Relaxed structures: CrNi2Rh

In CrNi2Rh, every Ni atom was replaced by Pd or Ir. Each began in the structure of CrNi2Rh, and the atoms and the lattice relaxed within its symmetry.

CrPd2Rh (P4/mmm), spin-polarized, relaxed in PBEsol (VASP):
{"group": "P4/mmm", "cell": {"a": 3.786, "c": 3.83}, "sites": [["Cr", "1a", 0, 0, 0], ["Pd", "2e", 0, 0.5, 0.5], ["Rh", "1c", 0.5, 0.5, 0]]}

CrIr2Rh (P4/mmm), spin-polarized, relaxed in PBEsol (VASP):
{"group": "P4/mmm", "cell": {"a": 3.772, "c": 3.748}, "sites": [["Cr", "1a", 0, 0, 0], ["Ir", "2e", 0, 0.5, 0.5], ["Rh", "1c", 0.5, 0.5, 0]]}

CrPd2Rh (P4/mmm), held on the lattice of CrNi2Rh, spin-polarized, relaxed in r2SCAN (VASP):
{"group": "P4/mmm", "cell": {"a": 3.617, "c": 3.663}, "sites": [["Cr", "1a", 0, 0, 0], ["Pd", "2e", 0, 0.5, 0.5], ["Rh", "1c", 0.5, 0.5, 0]]}

CrPd2Rh (P4/mmm), held on the lattice of CrNi2Rh, spin-polarized, relaxed in PBEsol (VASP):
{"group": "P4/mmm", "cell": {"a": 3.563, "c": 3.625}, "sites": [["Cr", "1a", 0, 0, 0], ["Pd", "2e", 0, 0.5, 0.5], ["Rh", "1c", 0.5, 0.5, 0]]}
